Relaxed structures: Ti5Fe4Au

In Ti5Fe4Au, every Ti atom was replaced by Nb or Hf. Each began in the structure of Ti5Fe4Au, and the atoms and the lattice relaxed within its symmetry.

Ti5Fe4Au (P4/mmm), relaxed in PBEsol (our DFT code):
{"group": "P4/mmm", "cell": {"a": 2.902, "c": 15.716}, "sites": [["Au", "1d", 0.5, 0.5, 0.5], ["Fe", "2h", 0.5, 0.5, 0.093], ["Fe", "2h", 0.5, 0.5, 0.28], ["Ti", "1a", 0, 0, 0], ["Ti", "2g", 0, 0, 0.1863], ["Ti", "2g", 0, 0, 0.3741]]}

Ti5Fe4Au (P4/mmm), relaxed in SG4 (VASP):
{"group": "P4/mmm", "cell": {"a": 2.904, "c": 15.7}, "sites": [["Au", "1d", 0.5, 0.5, 0.5], ["Fe", "2h", 0.5, 0.5, 0.0931], ["Fe", "2h", 0.5, 0.5, 0.2803], ["Ti", "1a", 0, 0, 0], ["Ti", "2g", 0, 0, 0.1865], ["Ti", "2g", 0, 0, 0.3746]]}

Ti5Fe4Au (P4/mmm), relaxed in r2SCAN (our DFT code):
{"group": "P4/mmm", "cell": {"a": 2.923, "c": 15.829}, "sites": [["Au", "1d", 0.5, 0.5, 0.5], ["Fe", "2h", 0.5, 0.5, 0.093], ["Fe", "2h", 0.5, 0.5, 0.2799], ["Ti", "1a", 0, 0, 0], ["Ti", "2g", 0, 0, 0.1861], ["Ti", "2g", 0, 0, 0.374]]}

Nb5Fe4Au (P4/mmm), spin-polarized, relaxed in r2SCAN (our DFT code) (doubtful):
{"group": "P4/mmm", "cell": {"a": 3.033, "c": 16.56}, "sites": [["Au", "1d", 0.5, 0.5, 0.5], ["Fe", "2h", 0.5, 0.5, 0.0948], ["Fe", "2h", 0.5, 0.5, 0.2822], ["Nb", "1a", 0, 0, 0], ["Nb", "2g", 0, 0, 0.1889], ["Nb", "2g", 0, 0, 0.3784]]}

Hf5Fe4Au (P4/mmm), relaxed in SG4 (VASP):
{"group": "P4/mmm", "cell": {"a": 3.083, "c": 16.471}, "sites": [["Au", "1d", 0.5, 0.5, 0.5], ["Fe", "2h", 0.5, 0.5, 0.0945], ["Fe", "2h", 0.5, 0.5, 0.2843], ["Hf", "1a", 0, 0, 0], ["Hf", "2g", 0, 0, 0.1888], ["Hf", "2g", 0, 0, 0.3789]]}

Hf5Fe4Au (P4/mmm), relaxed in r2SCAN (our DFT code):
{"group": "P4/mmm", "cell": {"a": 3.11, "c": 16.59}, "sites": [["Au", "1d", 0.5, 0.5, 0.5], ["Fe", "2h", 0.5, 0.5, 0.0945], ["Fe", "2h", 0.5, 0.5, 0.2844], ["Hf", "1a", 0, 0, 0], ["Hf", "2g", 0, 0, 0.1887], ["Hf", "2g", 0, 0, 0.3792]]}

Hf5Fe4Au (P4/mmm), held on the lattice of Ti5Fe4Au, relaxed in PBEsol (our DFT code):
{"group": "P4/mmm", "cell": {"a": 2.902, "c": 15.715}, "sites": [["Au", "1d", 0.5, 0.5, 0.5], ["Fe", "2h", 0.5, 0.5, 0.0941], ["Fe", "2h", 0.5, 0.5, 0.2826], ["Hf", "1a", 0, 0, 0], ["Hf", "2g", 0, 0, 0.1889], ["Hf", "2g", 0, 0, 0.3789]]}

Hf5Fe4Au (P4/mmm), held on the lattice of Ti5Fe4Au, relaxed in r2SCAN (our DFT code):
{"group": "P4/mmm", "cell": {"a": 2.923, "c": 15.83}, "sites": [["Au", "1d", 0.5, 0.5, 0.5], ["Fe", "2h", 0.5, 0.5, 0.0941], ["Fe", "2h", 0.5, 0.5, 0.2828], ["Hf", "1a", 0, 0, 0], ["Hf", "2g", 0, 0, 0.1888], ["Hf", "2g", 0, 0, 0.379]]}
